Relaxed structures: HCdOCl

In HCdOCl, every O atom was replaced by S or Se. Each began in the structure of HCdOCl, and the atoms and the lattice relaxed within its symmetry.

HCdOCl (P63mc), relaxed in PBE (VASP):
{"group": "P6_3mc", "cell": {"a": 3.73, "c": 10.69}, "sites": [["Cd", "2b", "1/3", "2/3", 0.9929], ["Cl", "2b", "1/3", "2/3", 0.6505], ["H", "2a", 0, 0, 0.3223], ["O", "2a", 0, 0, 0.4139]]}

HCdSCl (P63mc), unstable to distortion according to a learned potential, relaxed in PBE (VASP):
{"group": "P6_3mc", "cell": {"a": 4.116, "c": 12.2}, "sites": [["Cd", "2b", "1/3", "2/3", 0.0114], ["Cl", "2b", "1/3", "2/3", 0.6379], ["H", "2a", 0, 0, 0.3097], ["S", "2a", 0, 0, 0.4206]]}

HCdSeCl (P63mc), unstable to distortion according to a learned potential, relaxed in PBE (VASP):
{"group": "P6_3mc", "cell": {"a": 4.26, "c": 12.476}, "sites": [["Cd", "2b", "1/3", "2/3", 0.0161], ["Cl", "2b", "1/3", "2/3", 0.6364], ["H", "2a", 0, 0, 0.3041], ["Se", "2a", 0, 0, 0.423]]}
